Crystal record: MnCu3Ni2O6 (P-3m1)

The starting structure is that of Cu3Fe2VO6 (P-3m1), with V replaced by Mn, and Fe replaced by Ni.

Method
VASP relaxed the atoms and the lattice in PBE+U, with PBE PAW potentials (O, Mn_pv, Ni_pv, Cu), a 520 eV cutoff, Gaussian smearing of 0.05 eV, U = 3.9 eV on Mn d, U = 6.2 eV on Ni d and 9×9×2 k-points along the computed cell's own vectors. r2SCAN was run once at that geometry, with no U, from the same starting spins. The spins are collinear and spin–orbit coupling is left out, so no moment has an orbital part. An atom's moment is the part within a sphere round it, so the atoms' moments needn't add up to the cell's. In a test, such moments on V to Ni lay typically 0.2 to 0.4 μB from measured ordered moments. In a test, a search of spin orders like the one below ended with antiparallel spins for three in four known antiferromagnets, and with parallel ones for seven in eight ferromagnets.

Computing times, on virtual CPUs of a shared Intel Xeon server
Method | k-points | Work | Runs | Total CPU time
PBE+U (VASP) | 9×9×2 | 1 cell of 12 atoms, relaxed | 14 | 17 h
r2SCAN (VASP) | 9×9×2 | 1 cell of 12 atoms, fixed geometry | 1 | 24 min
A total includes any relaxation, mostly from another method's geometry, and further runs for band edges, spin states, other properties or references, whose cells and meshes can differ.

A machine-learned potential finds that the relaxed structure, once disturbed, distorts and gains about 7 meV per atom or more. In a metal, r2SCAN tends to overstate moments. The PBE+U formation energy is against the pure elements, each relaxed by the same method but with no U on Mn or Ni. It includes the fitted corrections of Wang et al. (2021) that the Materials Project uses: −0.687 eV for each O, −1.668 eV for each Mn and −2.541 eV for each Ni. In a test on known compounds, such values lay typically 0.05 eV per atom from measured enthalpies, and over 0.18 in one case of ten. It doesn't show whether the crystal is stable against other compounds.

Structure
The crystal is trigonal (P-3m1). Its 12-atom cell in fractional coordinates:
a, b, c = 3.053, 3.053, 17.06 Å; α, β, γ = 90°, 90°, 120°
O 0.6667 0.3333 0.7255
O 0.3333 0.6667 0.0617
O 0 0 0.3949
O 0 0 0.6051
O 0.6667 0.3333 0.9383
O 0.3333 0.6667 0.2745
Mn 0 0 0
Ni 0.6667 0.3333 0.3345
Ni 0.3333 0.6667 0.6655
Cu 0 0 0.5
Cu 0.6667 0.3333 0.8307
Cu 0.3333 0.6667 0.1693

Spin moments in μB, in the same order of atoms:
PBE+U: −0.11 −0.10 −0.14 −0.14 −0.10 −0.11 4.12 1.61 1.61 −0.31 −0.20 −0.20
r2SCAN: −0.01 −0.03 −0.03 −0.03 −0.03 −0.01 3.88 1.25 1.25 −0.20 −0.11 −0.11

Results
Net spin moment of the 12-atom cell: PBE+U gives 6.00 μB, r2SCAN gives 6.00 μB
Formation energy: PBE+U gives −1.157 eV/atom
Volume: PBE+U gives 11.47 Å³ per atom

In PBE+U the state given has parallel spins, and no gap or one of under 0.1 eV. Its spins started with sizes of 5 μB on Mn, 1 μB on Ni and 1 μB on Cu. The crystal was first relaxed from a start with parallel spins, and two other patterns of signs were then tried at that geometry. The first state is the one given. The nearest other had antiparallel spins that cancel, and lay 10 meV per atom of Mn or Ni above it. So small a difference leaves the true order open. The relaxation kept the symmetry of the atoms and their starting spins. Any distortions of under 0.02 Å were then averaged out.